Relaxed structures: Ca2Sn2AsP

In Ca2Sn2AsP, every As atom was replaced by Si, Ge or Sb. Each began in the structure of Ca2Sn2AsP, and the atoms and the lattice relaxed within its symmetry.

Ca2Sn2AsP (P4mm), relaxed in mBEEF (VASP):
{"group": "P4mm", "cell": {"a": 4.224, "c": 8.987}, "sites": [["As", "1a", 0, 0, 0.3345], ["Ca", "1a", 0, 0, 0.9968], ["Ca", "1b", 0.5, 0.5, 0.3227], ["P", "1b", 0.5, 0.5, 0.9915], ["Sn", "1a", 0, 0, 0.6187], ["Sn", "1b", 0.5, 0.5, 0.7159]]}

Ca2Sn2AsP (P4mm), relaxed in optB88-vdW (CP2K):
{"group": "P4mm", "cell": {"a": 4.261, "c": 9.033}, "sites": [["As", "1a", 0, 0, 0.3315], ["Ca", "1a", 0, 0, 0.0035], ["Ca", "1b", 0.5, 0.5, 0.314], ["P", "1b", 0.5, 0.5, 0.9952], ["Sn", "1a", 0, 0, 0.6203], ["Sn", "1b", 0.5, 0.5, 0.7156]]}

Ca2Sn2SiP (P4mm), relaxed in PBEsol (our DFT code):
{"group": "P4mm", "cell": {"a": 4.173, "c": 8.813}, "sites": [["Ca", "1a", 0, 0, 0.9924], ["Ca", "1b", 0.5, 0.5, 0.3264], ["P", "1b", 0.5, 0.5, 0.0012], ["Si", "1a", 0, 0, 0.3281], ["Sn", "1a", 0, 0, 0.6103], ["Sn", "1b", 0.5, 0.5, 0.7216]]}

Ca2Sn2SiP (P4mm), relaxed in mBEEF (VASP):
{"group": "P4mm", "cell": {"a": 4.231, "c": 9.006}, "sites": [["Ca", "1a", 0, 0, 0.9959], ["Ca", "1b", 0.5, 0.5, 0.3226], ["P", "1b", 0.5, 0.5, 0.9936], ["Si", "1a", 0, 0, 0.3361], ["Sn", "1a", 0, 0, 0.6117], ["Sn", "1b", 0.5, 0.5, 0.7202]]}

Ca2Sn2SiP (P4mm), relaxed in optB88-vdW (CP2K):
{"group": "P4mm", "cell": {"a": 4.267, "c": 9.023}, "sites": [["Ca", "1a", 0, 0, 0.9997], ["Ca", "1b", 0.5, 0.5, 0.3177], ["P", "1b", 0.5, 0.5, 0.9986], ["Si", "1a", 0, 0, 0.3324], ["Sn", "1a", 0, 0, 0.6114], ["Sn", "1b", 0.5, 0.5, 0.7203]]}

Ca2Sn2GeP (P4mm), relaxed in PBEsol (our DFT code):
{"group": "P4mm", "cell": {"a": 4.181, "c": 8.84}, "sites": [["Ca", "1a", 0, 0, 0.9915], ["Ca", "1b", 0.5, 0.5, 0.3263], ["Ge", "1a", 0, 0, 0.3257], ["P", "1b", 0.5, 0.5, 0.0017], ["Sn", "1a", 0, 0, 0.6126], ["Sn", "1b", 0.5, 0.5, 0.7223]]}

Ca2Sn2GeP (P4mm), relaxed in optB88-vdW (CP2K):
{"group": "P4mm", "cell": {"a": 4.283, "c": 9.066}, "sites": [["Ca", "1a", 0, 0, 0.9966], ["Ca", "1b", 0.5, 0.5, 0.3157], ["Ge", "1a", 0, 0, 0.3312], ["P", "1b", 0.5, 0.5, 0.9995], ["Sn", "1a", 0, 0, 0.6159], ["Sn", "1b", 0.5, 0.5, 0.7212]]}

Ca2Sn2SbP (P4mm), relaxed in PBEsol (our DFT code):
{"group": "P4mm", "cell": {"a": 4.275, "c": 9.139}, "sites": [["Ca", "1a", 0, 0, 0.9917], ["Ca", "1b", 0.5, 0.5, 0.3013], ["P", "1b", 0.5, 0.5, 0.9932], ["Sb", "1a", 0, 0, 0.3376], ["Sn", "1a", 0, 0, 0.6367], ["Sn", "1b", 0.5, 0.5, 0.7196]]}

Ca2Sn2SbP (P4mm), relaxed in mBEEF (VASP):
{"group": "P4mm", "cell": {"a": 4.331, "c": 9.319}, "sites": [["Ca", "1a", 0, 0, 0.991], ["Ca", "1b", 0.5, 0.5, 0.3003], ["P", "1b", 0.5, 0.5, 0.9892], ["Sb", "1a", 0, 0, 0.3428], ["Sn", "1a", 0, 0, 0.6364], ["Sn", "1b", 0.5, 0.5, 0.7204]]}

Ca2Sn2SbP (P4mm), relaxed in optB88-vdW (CP2K):
{"group": "P4mm", "cell": {"a": 4.365, "c": 9.368}, "sites": [["Ca", "1a", 0, 0, 0.9948], ["Ca", "1b", 0.5, 0.5, 0.2953], ["P", "1b", 0.5, 0.5, 0.993], ["Sb", "1a", 0, 0, 0.3389], ["Sn", "1a", 0, 0, 0.6377], ["Sn", "1b", 0.5, 0.5, 0.7204]]}

Ca2Sn2SiP (P4mm), held on the lattice of Ca2Sn2AsP, relaxed in r2SCAN (our DFT code):
{"group": "P4mm", "cell": {"a": 4.218, "c": 8.912}, "sites": [["Ca", "1a", 0, 0, 0.9953], ["Ca", "1b", 0.5, 0.5, 0.3225], ["P", "1b", 0.5, 0.5, 0.9966], ["Si", "1a", 0, 0, 0.3334], ["Sn", "1a", 0, 0, 0.6117], ["Sn", "1b", 0.5, 0.5, 0.7206]]}

Ca2Sn2SiP (P4mm), held on the lattice of Ca2Sn2AsP, relaxed in PBEsol (our DFT code):
{"group": "P4mm", "cell": {"a": 4.174, "c": 8.823}, "sites": [["Ca", "1a", 0, 0, 0.9926], ["Ca", "1b", 0.5, 0.5, 0.3262], ["P", "1b", 0.5, 0.5, 0.0011], ["Si", "1a", 0, 0, 0.3283], ["Sn", "1a", 0, 0, 0.6103], ["Sn", "1b", 0.5, 0.5, 0.7216]]}

Ca2Sn2SiP (P4mm), held on the lattice of Ca2Sn2AsP, relaxed in mBEEF (VASP):
{"group": "P4mm", "cell": {"a": 4.224, "c": 8.988}, "sites": [["Ca", "1a", 0, 0, 0.9961], ["Ca", "1b", 0.5, 0.5, 0.323], ["P", "1b", 0.5, 0.5, 0.9939], ["Si", "1a", 0, 0, 0.3356], ["Sn", "1a", 0, 0, 0.6117], ["Sn", "1b", 0.5, 0.5, 0.72]]}

Ca2Sn2SiP (P4mm), held on the lattice of Ca2Sn2AsP, relaxed in optB88-vdW (CP2K):
{"group": "P4mm", "cell": {"a": 4.261, "c": 9.034}, "sites": [["Ca", "1a", 0, 0, 0.9999], ["Ca", "1b", 0.5, 0.5, 0.3173], ["P", "1b", 0.5, 0.5, 0.9986], ["Si", "1a", 0, 0, 0.3325], ["Sn", "1a", 0, 0, 0.6113], ["Sn", "1b", 0.5, 0.5, 0.7205]]}
